Relaxed structures: In5AlAs4Sb2

One point defect at a time was put into In5AlAs4Sb2: As vacancy (site 1 of 4); As vacancy (site 4 of 4); As-on-In antisite (site 1 of 5). The perfect cell has 24 atoms. Its lattice was held, and the atoms relaxed.

In5AlAs4Sb2 (P1), relaxed in r2SCAN:
24
Lattice="-0.0102 -4.3791 7.1883 0.0102 -4.3791 -7.1883 11.3055 2.1896 -0.0162" pbc="T T T"
Sb 2.56 -4.38 -6.119
In 9.978 -4.38 -3.67
In 6.259 -2.189 -3.669
Al 2.672 -4.378 -3.47
As 8.756 -2.19 -2.751
Sb 1.353 -6.568 -2.699
As 5.027 -4.378 -2.746
Sb 1.353 -2.188 -2.699
In 8.769 -6.569 -0.077
In 5.109 -4.379 -0.079
In 8.769 -2.19 -0.077
In 5.109 0 -0.079
In 1.143 -6.569 0.099
In 1.143 -2.19 0.099
As 6.3 -6.569 0.842
As 6.3 -2.189 0.842
As 9.94 -4.38 0.857
As 9.94 -0.001 0.857
Sb 2.55 -4.38 1.069
In 9.968 -4.38 3.518
In 6.249 -2.189 3.52
Al 2.662 -4.378 3.718
As 5.017 -4.378 4.443
As 8.746 -2.19 4.438

In5AlAs4Sb2 (P1), relaxed in PBEsol:
24
Lattice="-0.0102 -4.3631 7.1598 0.0102 -4.3631 -7.1598 11.2617 2.1816 -0.0161" pbc="T T T"
Sb 2.552 -4.364 -6.094
In 9.936 -4.364 -3.656
In 6.239 -2.181 -3.655
Al 2.669 -4.361 -3.45
Sb 1.341 -6.543 -2.69
As 5.021 -4.362 -2.733
Sb 1.341 -2.18 -2.69
As 8.726 -2.183 -2.74
In 8.732 -6.546 -0.08
In 5.091 -4.363 -0.08
In 8.732 -2.183 -0.08
In 5.091 0 -0.08
In 1.128 -6.546 0.096
In 1.128 -2.182 0.096
As 6.273 -6.545 0.841
As 6.273 -2.181 0.841
As 9.895 -4.364 0.855
As 9.895 -0.001 0.855
Sb 2.542 -4.364 1.066
In 9.926 -4.364 3.504
In 6.229 -2.181 3.505
Al 2.659 -4.361 3.71
As 5.011 -4.362 4.427
As 8.715 -2.183 4.419

A neutral As vacancy (site 1 of 4) in In5AlAs4Sb2 (P1), 24-atom cell, relaxed in r2SCAN:
23
Lattice="-0.0102 -4.3791 7.1883 0.0102 -4.3791 -7.1883 11.3055 2.1896 -0.0162" pbc="T T T"
In 6.217 -2.193 -3.729
Al 2.637 -4.348 -3.507
In 9.982 -4.376 -3.125
As 5.007 -4.374 -2.762
As 8.739 -2.092 -2.789
Sb 1.434 -6.573 -2.649
Sb 1.318 -2.183 -2.621
In 5.183 -4.33 -0.077
In 9.086 -1.968 -0.064
In 5.058 -0.044 -0.084
In 9.009 -6.792 -0.024
In 0.386 -2.226 0.149
In 1.284 -6.574 0.192
As 10.004 -4.38 0.706
As 6.368 -6.613 0.784
As 6.489 -2.132 0.791
Sb 2.478 -4.189 0.997
Sb 2.412 -0.213 1.028
In 10.059 -4.367 3.343
In 6.225 -2.176 3.464
Al 2.63 -4.411 3.65
As 4.989 -4.376 4.404
As 8.729 -2.276 4.419

A neutral As vacancy (site 1 of 4) in In5AlAs4Sb2 (P1), 24-atom cell, relaxed in PBEsol:
23
Lattice="-0.0102 -4.3631 7.1598 0.0102 -4.3631 -7.1598 11.2617 2.1816 -0.0161" pbc="T T T"
In 6.197 -2.186 -3.715
Al 2.635 -4.328 -3.492
In 9.942 -4.361 -3.12
As 8.707 -2.079 -2.778
As 5 -4.36 -2.746
Sb 1.432 -6.552 -2.623
Sb 1.305 -2.175 -2.58
In 5.164 -4.315 -0.07
In 9.058 -1.952 -0.062
In 5.045 -0.041 -0.079
In 8.987 -6.776 -0.034
In 1.286 -6.549 0.208
In 0.293 -2.204 0.164
As 9.961 -4.367 0.685
As 6.355 -6.585 0.779
As 6.468 -2.126 0.782
Sb 2.46 -4.126 0.98
Sb 2.407 -0.25 1.022
In 10.028 -4.357 3.314
In 6.205 -2.17 3.445
Al 2.625 -4.4 3.626
As 4.978 -4.361 4.39
As 8.7 -2.279 4.395

A neutral As vacancy (site 4 of 4) in In5AlAs4Sb2 (P1), 24-atom cell, relaxed in r2SCAN:
23
Lattice="-0.0102 -4.3791 7.1883 0.0102 -4.3791 -7.1883 11.3055 2.1896 -0.0162" pbc="T T T"
Sb 2.674 -4.375 -5.833
In 6.104 -2.287 -3.776
In 10.019 -4.319 -3.647
Al 2.936 -4.275 -3.097
As 8.669 -2.194 -2.771
Sb 1.419 -6.495 -2.581
Sb 1.402 -2.111 -2.584
In 4.824 -4.38 -0.693
In 8.68 -6.562 -0.061
In 8.779 -2.21 -0.093
In 5.139 0.03 -0.024
In 1.199 -6.619 0.244
In 1.143 -2.099 0.239
As 6.226 -2.329 0.631
As 6.159 -6.396 0.689
As 9.95 -4.409 0.873
As 9.894 0.021 0.876
Sb 2.547 -4.341 1.08
In 6.42 -2.545 3.267
In 9.999 -4.42 3.542
Al 2.664 -4.299 3.725
As 8.786 -2.176 4.426
As 5.002 -4.412 4.478

A neutral As vacancy (site 4 of 4) in In5AlAs4Sb2 (P1), 24-atom cell, relaxed in PBEsol:
23
Lattice="-0.0102 -4.3631 7.1598 0.0102 -4.3631 -7.1598 11.2617 2.1816 -0.0161" pbc="T T T"
Sb 2.663 -4.339 -5.806
In 5.933 -2.436 -3.729
In 9.988 -4.284 -3.62
Al 3.091 -4.183 -3.081
As 8.56 -2.208 -2.777
Sb 1.448 -6.38 -2.591
Sb 1.399 -2.1 -2.598
In 4.843 -4.383 -0.648
In 8.638 -6.553 -0.063
In 8.736 -2.212 -0.111
In 5.112 0.047 -0.045
In 1.184 -6.566 0.217
In 1.121 -2.072 0.207
As 6.192 -2.31 0.633
As 6.133 -6.372 0.719
As 9.906 -4.402 0.864
As 9.851 0.009 0.876
Sb 2.55 -4.296 1.086
In 6.415 -2.568 3.256
In 9.937 -4.443 3.529
Al 2.656 -4.242 3.737
As 8.778 -2.176 4.409
As 4.995 -4.432 4.452

A neutral As-on-In antisite (site 1 of 5) in In5AlAs4Sb2 (P1), 24-atom cell, relaxed in r2SCAN:
24
Lattice="-0.0102 -4.3791 7.1883 0.0102 -4.3791 -7.1883 11.3055 2.1896 -0.0162" pbc="T T T"
Sb 2.558 -4.371 -6.126
As 9.957 -4.376 -3.669
In 6.269 -2.19 -3.665
Al 2.67 -4.375 -3.477
As 5.029 -4.383 -2.753
Sb 1.344 -6.567 -2.712
Sb 1.355 -2.19 -2.69
As 8.777 -2.187 -2.746
In 8.763 -6.571 -0.072
In 5.108 -4.382 -0.087
In 8.763 -2.186 -0.068
In 5.109 0.001 -0.087
In 1.13 -6.567 0.085
In 1.146 -2.19 0.113
As 6.297 -6.569 0.844
As 6.294 -2.191 0.841
As 9.933 -4.38 0.859
As 9.941 0.001 0.882
Sb 2.549 -4.387 1.065
In 9.981 -4.379 3.516
In 6.258 -2.192 3.52
Al 2.656 -4.383 3.716
As 5.016 -4.379 4.44
As 8.764 -2.19 4.438

A neutral As-on-In antisite (site 1 of 5) in In5AlAs4Sb2 (P1), 24-atom cell, relaxed in PBEsol:
24
Lattice="-0.0102 -4.3631 7.1598 0.0102 -4.3631 -7.1598 11.2617 2.1816 -0.0161" pbc="T T T"
Sb 2.549 -4.353 -6.11
In 6.248 -2.184 -3.654
As 9.917 -4.357 -3.646
Al 2.655 -4.355 -3.466
Sb 1.321 -6.545 -2.712
As 5.013 -4.37 -2.745
Sb 1.344 -2.184 -2.665
As 8.751 -2.177 -2.738
In 8.729 -6.546 -0.064
In 5.089 -4.367 -0.09
In 8.726 -2.179 -0.063
In 5.092 0 -0.088
In 1.123 -6.544 0.08
In 1.134 -2.185 0.129
As 6.269 -6.546 0.837
As 6.265 -2.184 0.835
As 9.895 -4.362 0.853
As 9.893 0 0.896
Sb 2.54 -4.376 1.056
In 9.951 -4.358 3.496
In 6.242 -2.181 3.502
Al 2.646 -4.374 3.702
As 5.008 -4.361 4.42
As 8.746 -2.173 4.419
